Relaxed structures: InGeGaTe3

In InGeGaTe3, a fraction x of the Ge atoms was replaced by Sn. Every composition used one cell of 12 atoms with 2 of these sites, and the atoms and the lattice relaxed.

InGeGaTe3 (Fmm2), relaxed in BEEF-vdW (VASP):
{"group": "Fmm2", "cell": {"a": 6.075, "b": 6.078, "c": 19.672}, "sites": [["Ga", "4a", 0, 0, 0.6634], ["Ge", "4a", 0, 0, 0.3223], ["In", "4a", 0, 0, 0.987], ["Te", "4a", 0, 0, 0.1784], ["Te", "4a", 0, 0, 0.5134], ["Te", "4a", 0, 0, 0.8354]]}

InGeGaTe3 (Fmm2), relaxed in r2SCAN+SOC (our DFT code) (doubtful: the k-mesh, or the interpolation on it, may be too coarse):
{"group": "Fmm2", "cell": {"a": 5.944, "b": 5.98, "c": 19.057}, "sites": [["Ga", "4a", 0, 0, 0.3352], ["Ge", "4a", 0, 0, 0.6773], ["In", "4a", 0, 0, 0.0115], ["Te", "4a", 0, 0, 0.166], ["Te", "4a", 0, 0, 0.4871], ["Te", "4a", 0, 0, 0.823]]}

InGeGaTe3 (Fmm2), relaxed in LDA (CP2K) (doubtful: the k-mesh, or the interpolation on it, may be too coarse):
{"group": "Fmm2", "cell": {"a": 5.89, "b": 5.913, "c": 18.177}, "sites": [["Ga", "4a", 0, 0, 0.6657], ["Ge", "4a", 0, 0, 0.3278], ["In", "4a", 0, 0, 0.9943], ["Te", "4a", 0, 0, 0.1735], ["Te", "4a", 0, 0, 0.5068], ["Te", "4a", 0, 0, 0.8319]]}

In2SnGeGa2Te6 (Amm2), relaxed in BEEF-vdW (VASP):
{"group": "Amm2", "cell": {"a": 6.176, "b": 6.175, "c": 19.552}, "sites": [["Ga", "2a", 0, 0, 0.3377], ["Ga", "2b", 0.5, 0, 0.8362], ["Ge", "2a", 0, 0, 0.679], ["In", "2a", 0, 0, 0.0123], ["In", "2b", 0.5, 0, 0.5073], ["Sn", "2b", 0.5, 0, 0.1699], ["Te", "2a", 0, 0, 0.1662], ["Te", "2a", 0, 0, 0.4892], ["Te", "2a", 0, 0, 0.8225], ["Te", "2b", 0.5, 0, 0.3273], ["Te", "2b", 0.5, 0, 0.6631], ["Te", "2b", 0.5, 0, 0.9893]]}

In2SnGeGa2Te6 (Amm2), relaxed in r2SCAN+SOC (our DFT code) (doubtful: the k-mesh, or the interpolation on it, may be too coarse):
{"group": "Amm2", "cell": {"a": 6.05, "b": 6.082, "c": 18.827}, "sites": [["Ga", "2a", 0, 0, 0.3373], ["Ga", "2b", 0.5, 0, 0.833], ["Ge", "2a", 0, 0, 0.6792], ["In", "2a", 0, 0, 0.0102], ["In", "2b", 0.5, 0, 0.5028], ["Sn", "2b", 0.5, 0, 0.1681], ["Te", "2a", 0, 0, 0.1685], ["Te", "2a", 0, 0, 0.4915], ["Te", "2a", 0, 0, 0.8253], ["Te", "2b", 0.5, 0, 0.3291], ["Te", "2b", 0.5, 0, 0.6648], ["Te", "2b", 0.5, 0, 0.9903]]}

In2SnGeGa2Te6 (Amm2), relaxed in HISS (our DFT code) (doubtful: the k-mesh, or the interpolation on it, may be too coarse):
{"group": "Amm2", "cell": {"a": 5.999, "b": 6.015, "c": 19.034}, "sites": [["Ga", "2a", 0, 0, 0.3381], ["Ga", "2b", 0.5, 0, 0.836], ["Ge", "2a", 0, 0, 0.6788], ["In", "2a", 0, 0, 0.0126], ["In", "2b", 0.5, 0, 0.5072], ["Sn", "2b", 0.5, 0, 0.1705], ["Te", "2a", 0, 0, 0.1661], ["Te", "2a", 0, 0, 0.4891], ["Te", "2a", 0, 0, 0.8227], ["Te", "2b", 0.5, 0, 0.3273], ["Te", "2b", 0.5, 0, 0.6629], ["Te", "2b", 0.5, 0, 0.9887]]}

In2SnGeGa2Te6 (Amm2), relaxed in LDA (CP2K) (doubtful: the k-mesh, or the interpolation on it, may be too coarse):
{"group": "Amm2", "cell": {"a": 6.009, "b": 5.996, "c": 18.053}, "sites": [["Ga", "2a", 0, 0, 0.6648], ["Ga", "2b", 0.5, 0, 0.1684], ["Ge", "2a", 0, 0, 0.3277], ["In", "2a", 0, 0, 0.9982], ["In", "2b", 0.5, 0, 0.4985], ["Sn", "2b", 0.5, 0, 0.8329], ["Te", "2a", 0, 0, 0.1715], ["Te", "2a", 0, 0, 0.5022], ["Te", "2a", 0, 0, 0.8307], ["Te", "2b", 0.5, 0, 0.0064], ["Te", "2b", 0.5, 0, 0.3312], ["Te", "2b", 0.5, 0, 0.6675]]}

InSnGaTe3 (Fmm2), relaxed in r2SCAN (our DFT code) (doubtful: the k-mesh, or the interpolation on it, may be too coarse):
{"group": "Fmm2", "cell": {"a": 6.155, "b": 6.175, "c": 18.586}, "sites": [["Ga", "4a", 0, 0, 0.6656], ["In", "4a", 0, 0, 0.0001], ["Sn", "4a", 0, 0, 0.3308], ["Te", "4a", 0, 0, 0.1672], ["Te", "4a", 0, 0, 0.5044], ["Te", "4a", 0, 0, 0.832]]}

InSnGaTe3 (Fmm2), relaxed in PBEsol (our DFT code) (doubtful: the k-mesh, or the interpolation on it, may be too coarse):
{"group": "Fmm2", "cell": {"a": 6.101, "b": 6.116, "c": 18.284}, "sites": [["Ga", "4a", 0, 0, 0.6663], ["In", "4a", 0, 0, 0.9998], ["Sn", "4a", 0, 0, 0.3321], ["Te", "4a", 0, 0, 0.1667], ["Te", "4a", 0, 0, 0.5044], ["Te", "4a", 0, 0, 0.8306]]}

InSnGaTe3 (Fmm2), relaxed in BEEF-vdW (VASP):
{"group": "Fmm2", "cell": {"a": 6.271, "b": 6.281, "c": 19.291}, "sites": [["Ga", "4a", 0, 0, 0.6636], ["In", "4a", 0, 0, 0.9965], ["Sn", "4a", 0, 0, 0.3293], ["Te", "4a", 0, 0, 0.1696], ["Te", "4a", 0, 0, 0.5064], ["Te", "4a", 0, 0, 0.8347]]}

InSnGaTe3 (Fmm2), relaxed in r2SCAN+SOC (our DFT code) (doubtful: the k-mesh, or the interpolation on it, may be too coarse):
{"group": "Fmm2", "cell": {"a": 6.157, "b": 6.174, "c": 18.623}, "sites": [["Ga", "4a", 0, 0, 0.6655], ["In", "4a", 0, 0, 0.9999], ["Sn", "4a", 0, 0, 0.3305], ["Te", "4a", 0, 0, 0.1674], ["Te", "4a", 0, 0, 0.5046], ["Te", "4a", 0, 0, 0.8321]]}

InSnGaTe3 (Fmm2), relaxed in HSE06 (our DFT code) (doubtful: the k-mesh, or the interpolation on it, may be too coarse):
{"group": "Fmm2", "cell": {"a": 6.127, "b": 6.159, "c": 18.594}, "sites": [["Ga", "4a", 0, 0, 0.6657], ["In", "4a", 0, 0, 0.9996], ["Sn", "4a", 0, 0, 0.3306], ["Te", "4a", 0, 0, 0.1674], ["Te", "4a", 0, 0, 0.5044], ["Te", "4a", 0, 0, 0.8324]]}

InSnGaTe3 (Fmm2), relaxed in HISS (our DFT code) (doubtful: the k-mesh, or the interpolation on it, may be too coarse):
{"group": "Fmm2", "cell": {"a": 6.097, "b": 6.141, "c": 18.617}, "sites": [["Ga", "4a", 0, 0, 0.6643], ["In", "4a", 0, 0, 0.998], ["Sn", "4a", 0, 0, 0.3289], ["Te", "4a", 0, 0, 0.1685], ["Te", "4a", 0, 0, 0.5062], ["Te", "4a", 0, 0, 0.8341]]}

InSnGaTe3 (Fmm2), relaxed in LDA (CP2K) (doubtful: the k-mesh, or the interpolation on it, may be too coarse):
{"group": "Fmm2", "cell": {"a": 6.064, "b": 6.078, "c": 18.197}, "sites": [["Ga", "4a", 0, 0, 0.6663], ["In", "4a", 0, 0, 0.9994], ["Sn", "4a", 0, 0, 0.3319], ["Te", "4a", 0, 0, 0.1669], ["Te", "4a", 0, 0, 0.5046], ["Te", "4a", 0, 0, 0.8309]]}
